Computed properties of ScGaAl2O6 (R3m)

This crystal was derived from InGaAl2O6 (R3m; itself made from Al2O3 by substitution) by replacing In by Sc.

Method
We optimised the atoms and lattice with plane-wave r2SCAN in our DFT code, keeping the symmetry. We then ran G0W0@r2SCAN (VASP) on the result. For comparison we relaxed it with PBEsol (our DFT code).

Computing times, on virtual CPUs of a shared AMD EPYC server
Method | k-points | One run
r2SCAN (our DFT code) | 8×8×8 | 55 s on 1 CPU
PBEsol (our DFT code) | 8×8×8 | 31 s on 1 CPU
r2SCAN+D3(BJ) (our DFT code) | 8×8×8 | 43 s on 1 CPU
HSE06 (our DFT code) | 5×5×5 | 42 s on 2 CPUs
G0W0@r2SCAN (VASP) | 5×5×5 | not given
evGW@r2SCAN (VASP) | 4×4×4 | not given
G0W0+BSE (VASP) | 8×8×8 | not given
One run is the wall time to compute the 10-atom cell from scratch, at fixed geometry with those k-points, plus any analysis of its bands, orbitals and charges, which differs between methods. The time of a method with +BSE in its name includes its semilocal bands and screening, but not the run whose gap it borrows.

The G0W0@r2SCAN gap is rough, as its basis and k-mesh aren't fully converged.

Structure
The crystal is trigonal (R3m). Its primitive cell in extended XYZ format, in Å:
10
Lattice="1.5679 2.7156 0 -1.5679 2.7156 0 0 -1.8104 11.8001" pbc="T T T"
O 0 1.81 5.453
O 0 0 7.393
O 0 0 3.584
O 0 3.621 11.197
O 0 3.621 1.454
O 0 1.81 9.214
Al 0 0 5.503
Al 0 3.621 8.347
Ga 0 1.81 11.266
Sc 0 1.81 2.564

Sc has 6 O at 2.08 to 2.12 Å; Ga has 5 O at 1.81 to 2.05 Å.

Properties
Property | r2SCAN | G0W0@r2SCAN | PBEsol
Band gap (eV) | 3.85 | 5.49 | 3.12
Formation energy (eV/atom) | −3.023 | n/a | −2.829
Volume per atom (Å³) | 10.05 | n/a | 10.06
Mean static permittivity | 16.0 | n/a | 16.9
Bulk modulus (GPa) | n/a | n/a | 207
Harmonic-mean electron mass (m_e) | 0.471 | n/a | 0.427

In r2SCAN the gap is direct; the valence edge is mainly O p; the conduction edge is mainly Ga s and O s. evGW@r2SCAN tends to overestimate gaps. The self-consistent evGW@r2SCAN in the program VASP gives a band gap of 6.07 eV. Excitons were added by the Bethe-Salpeter equation (G0W0+BSE, in VASP), on r2SCAN bands moved rigidly to the gap of G0W0@r2SCAN. The equation's k-mesh and limited bands can put its refractive index 5% off, or 10% near the absorption edge. Too narrow a borrowed gap puts the excitons too low by as much, and an index too high. In G0W0+BSE, the mean refractive index at 589 nm is 1.86.

Stability
At 0 K, r2SCAN finds no imaginary vibration at the zone centre.